Relaxed structures: In4P3Sb

One point defect at a time was put into In4P3Sb: In vacancy (next to 3 P and 1 Sb); P-on-Sb antisite. The perfect cell has 32 atoms. Its lattice was held, and the atoms relaxed.

In4P3Sb (Amm2), relaxed in PBEsol (VASP):
{"group": "Amm2", "cell": {"a": 4.265, "b": 8.556, "c": 12.094}, "sites": [["In", "2b", 0.5, 0, 0.5146], ["In", "2b", 0.5, 0, 0.9984], ["In", "4d", 0, 0.2366, 0.744], ["P", "2a", 0, 0, 0.8747], ["P", "4e", 0.5, 0.2482, 0.1251], ["Sb", "2a", 0, 0, 0.374]]}

A neutral In vacancy (next to 3 P and 1 Sb) in In4P3Sb (Amm2), 32-atom cell, relaxed in PBEsol (VASP):
31
Lattice="-8.556 0 0 -4.278 8.5299 -6.0471 4.278 -8.5299 -6.0471" pbc="T T T"
Sb -4.351 0 -10.697
P -0.071 0 -10.594
In -2.13 -4.227 -9.068
In -2.13 4.227 -9.068
In 1.994 -4.199 -9.027
In -6.563 0 -9.038
In -2.151 0 -9.042
In -6.562 4.199 -9.027
P -6.549 -2.082 -7.532
P -2.239 -2.105 -7.546
P -6.549 2.082 -7.532
P -2.239 2.105 -7.546
In 0.016 -6.321 -6.323
In -8.54 6.321 -6.323
In -4.336 -6.404 -6.057
In -4.395 -2.107 -6.061
In -0.137 -1.499 -6.097
In -8.693 1.499 -6.097
In -4.395 2.107 -6.061
In -4.336 6.404 -6.057
Sb -0.082 -4.015 -4.687
Sb -8.638 4.015 -4.687
P -4.331 -4.269 -4.562
P -4.331 4.269 -4.562
P -4.376 0 -4.466
Sb -6.731 0 -3.179
In -2.053 0 -3.169
P -6.471 -2.085 -1.597
P -2.099 -2.134 -1.628
P -6.471 2.085 -1.597
P -2.099 2.134 -1.628

A neutral P-on-Sb antisite in In4P3Sb (Amm2), 32-atom cell, relaxed in PBEsol (VASP):
{"group": "Imm2", "cell": {"a": 8.556, "b": 17.06, "c": 12.094}, "sites": [["In", "4c", 0.2365, 0.5, 0.2569], ["In", "4c", 0.2485, 0.5, 0.7464], ["In", "4d", 0, 0.1236, 0.479], ["In", "4d", 0, 0.1246, 0.0015], ["In", "4d", 0, 0.375, 0.0006], ["In", "4d", 0, 0.3824, 0.4993], ["In", "8e", 0.2361, 0.2526, 0.2574], ["P", "2a", 0, 0, 0.1254], ["P", "2b", 0, 0.5, 0.1251], ["P", "2b", 0, 0.5, 0.6269], ["P", "4d", 0, 0.2504, 0.1253], ["P", "8e", 0.2448, 0.3759, 0.87], ["P", "8e", 0.2471, 0.3767, 0.3799], ["Sb", "2a", 0, 0, 0.625], ["Sb", "4d", 0, 0.2479, 0.6251]]}
